Relaxed structures: BeZn3O4

Hydrostatic pressure was applied to BeZn3O4. The atoms and the lattice relaxed at each pressure.

BeZn3O4 (I-42m), relaxed in HSE06:
{"group": "I-42m", "cell": {"a": 4.386, "c": 8.636}, "sites": [["Be", "2b", 0, 0, 0.5], ["O", "8i", 0.2194, 0.2194, 0.6117], ["Zn", "2a", 0, 0, 0], ["Zn", "4d", 0, 0.5, 0.25]]}

BeZn3O4 (I-42m), relaxed in r2SCAN+D3(BJ)-ATM:
{"group": "I-42m", "cell": {"a": 4.365, "c": 8.596}, "sites": [["Be", "2b", 0, 0, 0.5], ["O", "8i", 0.2195, 0.2195, 0.6116], ["Zn", "2a", 0, 0, 0], ["Zn", "4d", 0, 0.5, 0.25]]}

BeZn3O4 (I-42m), at 2.5 GPa, relaxed in HSE06:
{"group": "I-42m", "cell": {"a": 4.365, "c": 8.588}, "sites": [["Be", "2b", 0, 0, 0.5], ["O", "8i", 0.2193, 0.2193, 0.6116], ["Zn", "2a", 0, 0, 0], ["Zn", "4d", 0, 0.5, 0.25]]}

BeZn3O4 (I-42m), at 2.5 GPa, relaxed in PBEsol:
{"group": "I-42m", "cell": {"a": 4.349, "c": 8.572}, "sites": [["Be", "2b", 0, 0, 0.5], ["O", "8i", 0.2195, 0.2195, 0.6115], ["Zn", "2a", 0, 0, 0], ["Zn", "4d", 0, 0.5, 0.25]]}

BeZn3O4 (I-42m), at 2.5 GPa, relaxed in r2SCAN:
{"group": "I-42m", "cell": {"a": 4.355, "c": 8.57}, "sites": [["Be", "2b", 0, 0, 0.5], ["O", "8i", 0.2194, 0.2194, 0.6115], ["Zn", "2a", 0, 0, 0], ["Zn", "4d", 0, 0.5, 0.25]]}

BeZn3O4 (I-42m), at 2.5 GPa, relaxed in r2SCAN+D3(BJ)-ATM:
{"group": "I-42m", "cell": {"a": 4.346, "c": 8.55}, "sites": [["Be", "2b", 0, 0, 0.5], ["O", "8i", 0.2193, 0.2193, 0.6115], ["Zn", "2a", 0, 0, 0], ["Zn", "4d", 0, 0.5, 0.25]]}

BeZn3O4 (I-42m), at 5 GPa, relaxed in HSE06:
{"group": "I-42m", "cell": {"a": 4.346, "c": 8.543}, "sites": [["Be", "2b", 0, 0, 0.5], ["O", "8i", 0.2191, 0.2191, 0.6115], ["Zn", "2a", 0, 0, 0], ["Zn", "4d", 0, 0.5, 0.25]]}

BeZn3O4 (I-42m), at 5 GPa, relaxed in PBEsol:
{"group": "I-42m", "cell": {"a": 4.329, "c": 8.527}, "sites": [["Be", "2b", 0, 0, 0.5], ["O", "8i", 0.2194, 0.2194, 0.6114], ["Zn", "2a", 0, 0, 0], ["Zn", "4d", 0, 0.5, 0.25]]}

BeZn3O4 (I-42m), at 5 GPa, relaxed in r2SCAN:
{"group": "I-42m", "cell": {"a": 4.336, "c": 8.526}, "sites": [["Be", "2b", 0, 0, 0.5], ["O", "8i", 0.2193, 0.2193, 0.6114], ["Zn", "2a", 0, 0, 0], ["Zn", "4d", 0, 0.5, 0.25]]}

BeZn3O4 (I-42m), at 5 GPa, relaxed in r2SCAN+D3(BJ)-ATM:
{"group": "I-42m", "cell": {"a": 4.327, "c": 8.506}, "sites": [["Be", "2b", 0, 0, 0.5], ["O", "8i", 0.2192, 0.2192, 0.6114], ["Zn", "2a", 0, 0, 0], ["Zn", "4d", 0, 0.5, 0.25]]}

BeZn3O4 (I-42m), at 7.5 GPa, relaxed in HSE06:
{"group": "I-42m", "cell": {"a": 4.328, "c": 8.5}, "sites": [["Be", "2b", 0, 0, 0.5], ["O", "8i", 0.219, 0.219, 0.6114], ["Zn", "2a", 0, 0, 0], ["Zn", "4d", 0, 0.5, 0.25]]}

BeZn3O4 (I-42m), at 7.5 GPa, relaxed in PBEsol:
{"group": "I-42m", "cell": {"a": 4.311, "c": 8.484}, "sites": [["Be", "2b", 0, 0, 0.5], ["O", "8i", 0.2192, 0.2192, 0.6113], ["Zn", "2a", 0, 0, 0], ["Zn", "4d", 0, 0.5, 0.25]]}

BeZn3O4 (I-42m), at 7.5 GPa, relaxed in r2SCAN:
{"group": "I-42m", "cell": {"a": 4.318, "c": 8.484}, "sites": [["Be", "2b", 0, 0, 0.5], ["O", "8i", 0.2191, 0.2191, 0.6113], ["Zn", "2a", 0, 0, 0], ["Zn", "4d", 0, 0.5, 0.25]]}

BeZn3O4 (I-42m), at 7.5 GPa, relaxed in r2SCAN+D3(BJ)-ATM:
{"group": "I-42m", "cell": {"a": 4.31, "c": 8.465}, "sites": [["Be", "2b", 0, 0, 0.5], ["O", "8i", 0.2191, 0.2191, 0.6113], ["Zn", "2a", 0, 0, 0], ["Zn", "4d", 0, 0.5, 0.25]]}
